Tb12FeCoBi4 (Pm)

The starting structure is Materials Project mp-1217857.

Method
VASP relaxed the atoms and the lattice in PBE, with PBE PAW potentials (Fe_pv, Co, Tb_3, Bi), a 520 eV cutoff, Gaussian smearing of 0.1 eV and 3×7×2 k-points along the computed cell's own vectors. The spins are collinear and spin–orbit coupling is left out, so no moment has an orbital part. An atom's moment is the part within a sphere round it, so the atoms' moments needn't add up to the cell's. In a test, such moments on V to Ni lay typically 0.2 to 0.4 μB from measured ordered moments.

Computing times, on virtual CPUs of a shared server
Method | k-points | Work | Runs | Total CPU time
PBE (VASP) | 3×7×2 | 1 cell of 18 atoms, relaxed | 7 | 8.5 h
A total includes any relaxation, mostly from another method's geometry, and further runs for band edges, spin states, other properties or references, whose cells and meshes can differ.

The 4f electrons of Tb are frozen in the core, as in Tb³⁺, so no computed moment includes theirs. By Hund's rules the free ion has 9 μB, from spin and orbit together, and a crystal's field can lower that. The PBE formation energy is against the pure elements, each relaxed by the same method, and has no fitted corrections. In a test on known compounds, such values lay typically 0.05 eV per atom from measured enthalpies, and over 0.18 in one case of ten. It doesn't show whether the crystal is stable against other compounds.

Structure
The crystal is monoclinic (Pm). Its 18-atom cell in POSCAR format:
Tb12FeCoBi4
1.0
8.4223 0 0.0108
0 4.1314 0
-0.0781 0 14.5956
Fe Co Tb Bi
1 1 12 4
Direct
0.4852 0.5 0.5003
0.9987 0.5 0.0182
0.1936 0.5 0.8039
0.6819 0.5 0.3101
0.8806 0 0.8927
0.3682 0 0.3876
0.7183 0 0.5061
0.2251 0 0.0039
0.3752 0 0.6199
0.8714 0 0.122
0.6901 0.5 0.7046
0.1825 0.5 0.2001
0.5951 0.5 0.0048
0.0934 0.5 0.5059
0.9899 0 0.6728
0.4888 0 0.1715
0.4948 0 0.8381
0.9849 0 0.339

Spin moments in μB, without the 4f electrons of Tb, in the same order of atoms:
PBE: 1.53 0.00 −0.01 −0.10 −0.03 −0.20 −0.20 0.00 −0.18 −0.02 −0.08 −0.02 −0.05 −0.07 0.00 0.00 0.00 0.00

Results
Property | Method and value
Net spin moment of the 18-atom cell, without the 4f electrons of Tb | PBE gives 0.18 μB
Formation energy | PBE gives −0.442 eV/atom
Volume | PBE gives 28.22 Å³ per atom

In PBE the state given has parallel spins, and no gap or one of under 0.1 eV. Its spins started with sizes of 3 μB on Fe and 2.5 μB on Co. The crystal was relaxed from a start with parallel spins. No other order was tried, so the true one is left open. The relaxation kept the symmetry of the atoms and their starting spins. Any distortions of under 0.02 Å were then averaged out.